Crystal record: PbMgCd2TeSSe2 (P1)

PbMgCd2TeSSe2 was modelled from PbZn3S2Se2 (Cmm2; itself made from CdZn3Se4 by substitution) by replacing 50% of the S by Te in an ordered pattern, then replacing Zn by Cd, then replacing 33.3% of the Cd by Mg in an ordered pattern.

How was it computed?
The geometry is from r2SCAN (our DFT code, 500 eV cutoff). Single-point runs followed with G0W0@r2SCAN (VASP). Values from PBEsol (our DFT code) follow a separate relaxation.

Computing times, on virtual CPUs of a shared AMD EPYC server
Method | k-points | One run
r2SCAN (our DFT code) | 4×4×4 | 1.9 min on 1 CPU
PBEsol (our DFT code) | 4×4×4 | 78 s on 1 CPU
r2SCAN+rVV10 (VASP) | 4×4×4 | not given
HSE06 (VASP) | 2×2×2 | not given
DD-r2SCANH+SOC (our DFT code) | 2×2×2 | 3 min on 2 CPUs
G0W0@r2SCAN (VASP) | 2×2×2 | not given
evGW0@PBEsol (VASP) | 2×2×2 | not given
One run is the wall time to compute the 8-atom cell from scratch, at fixed geometry with those k-points, plus any analysis of its bands, orbitals and charges, which differs between methods. One run of DD-r2SCANH+SOC (our DFT code) leaves out the run for its permittivity.

The G0W0@r2SCAN k-mesh misses a band edge, which was reached by a step of 0.08 eV along the r2SCAN bands. Spin-orbit coupling is left out of the properties listed below, though the crystal holds Pb and Te. The formation energy's elemental references include the S8 molecule.

What does the calculation predict?
Property | r2SCAN | G0W0@r2SCAN | PBEsol
Band gap (eV) | 1.75 | 2.48 | 1.35
Formation energy (eV/atom) | −0.797 | n/a | −0.603
Volume per atom (Å³) | 30.09 | n/a | 29.10
Mean static permittivity | 11.3 | n/a | 12.7

In r2SCAN the gap is indirect; the valence edge is mainly Se p and S p. The self-consistent evGW0@PBEsol in the program VASP gives a band gap of 2.37 eV.

What is known of its stability?
At 0 K, r2SCAN finds no imaginary vibration at the zone centre.

Where are the atoms?
The crystal is triclinic (P1). Its primitive cell in POSCAR format:
PbMgCd2TeSSe2
1.0
4.5066 -4.2817 -0.3099
4.4338 4.2065 0.2805
-0.0236 0.3364 6.3677
Te S Mg Cd Se Pb
1 1 1 2 2 1
Direct
0.2418 0.7636 0.2414
0.7376 0.2478 0.3027
0.5197 0.0025 0.5047
0.5048 0.4927 0.0127
0.0022 0.4848 0.4991
0.7523 0.7038 0.7451
0.3054 0.2355 0.744
0.9362 0.0692 0.9504